Relaxed structures: HfVWC2

In HfVWC2, every Hf atom was replaced by Zr or Ta. Each began in the structure of HfVWC2, and the atoms and the lattice relaxed within its symmetry.

HfVWC2 (R3m), relaxed in SCAN (VASP):
{"group": "R3m", "cell": {"a": 3.084, "c": 21.537}, "sites": [["C", "3a", 0, 0, 0.3862], ["C", "3a", 0, 0, 0.6096], ["Hf", "3a", 0, 0, 0.7791], ["V", "3a", 0, 0, 0.9987], ["W", "3a", 0, 0, 0.2264]]}

TaVWC2 (R3m), relaxed in SCAN (VASP):
{"group": "R3m", "cell": {"a": 3.024, "c": 21.393}, "sites": [["C", "3a", 0, 0, 0.3888], ["C", "3a", 0, 0, 0.6095], ["Ta", "3a", 0, 0, 0.7797], ["V", "3a", 0, 0, 0.9998], ["W", "3a", 0, 0, 0.2221]]}

TaVWC2 (R3m), held on the lattice of HfVWC2, relaxed in PBEsol (VASP):
{"group": "R3m", "cell": {"a": 3.08, "c": 21.554}, "sites": [["C", "3a", 0, 0, 0.3886], ["C", "3a", 0, 0, 0.6095], ["Ta", "3a", 0, 0, 0.7785], ["V", "3a", 0, 0, 0.9997], ["W", "3a", 0, 0, 0.2236]]}
